Tetragonal Sr2ScO4 from first principles

Sr2ScO4 was modelled from Sr2AlO4 (I4/mmm) by replacing Al by Sc.

We optimised the atoms and lattice with plane-wave r2SCAN in our DFT code, keeping the symmetry. For comparison we relaxed it with the hybrid HSE06 (our DFT code), PBEsol (our DFT code) and the machine-learned potential SevenNet-0.

Computing times, on virtual CPUs of a shared AMD EPYC server
Method | k-points | One run
r2SCAN (our DFT code) | 11×11×11 | 54 s on 1 CPU
PBEsol (our DFT code) | 11×11×11 | 32 s on 1 CPU
LAK (VASP) | 11×11×11 | not given
rMS-RPBEl (VASP) | 11×11×11 | not given
HSE12s (our DFT code) | 9×9×9 | 33 s on 8 CPUs
HSE06 (our DFT code) | 9×9×9 | 31 s on 8 CPUs
SevenNet-0 | n/a | under 1 s on 1 CPU
One run is the wall time to compute the 7-atom cell from scratch, at fixed geometry with those k-points, plus any analysis of its bands, orbitals and charges, which differs between methods.

A machine-learned potential finds that this structure, once disturbed, distorts and gains at least 6 meV per atom. HSE06 tends to make a metal's bands too wide and its moments too large, so a GGA is often nearer to measurement. The density of states is a broadened average over interpolated bands, and can be 20% or more from the value at the Fermi level itself. A review of the runs doubts the density of states, as the average over energy may be far from the value at the Fermi level itself, and can even change the other way.

data_Sr2ScO4
_symmetry_space_group_name_H-M 'I4/mmm'
_symmetry_Int_Tables_number 139
_cell_length_a 4.068
_cell_length_b 4.068
_cell_length_c 12.666
_cell_angle_alpha 90
_cell_angle_beta 90
_cell_angle_gamma 90
loop_
_atom_site_label
_atom_site_fract_x
_atom_site_fract_y
_atom_site_fract_z
O1 0 0.5 0
O2 0 0 0.1672
Sc1 0 0 0
Sr1 0 0 0.3584

Property | r2SCAN | HSE06 | PBEsol | SevenNet-0
Formation energy (eV/atom) | −3.004 | −2.724 | −2.838 | −2.827
Volume per atom (Å³) | 14.97 | 15.04 | 14.68 | 15.46
Bulk modulus (GPa) | n/a | 109 | 109 | 113
Density of states at E_F (states/eV per atom) | 1.23 | 0.77 | 1.23 | n/a
Shear modulus (GPa) | n/a | 53 | 51 | 49
Debye temperature from elasticity (K) | n/a | 464 | 453 | 447
Highest phonon at Γ (cm⁻¹) | n/a | 575 | 603 | 498

It has no band gap in r2SCAN, and the states at the Fermi level are mainly O p. It has none in HSE12s or HSE06 either.

At 0 K, PBEsol finds no imaginary vibration at the zone centre, though SevenNet-0 finds it unstable, with imaginary vibration in a supercell of 56 atoms (down to 79i cm⁻¹).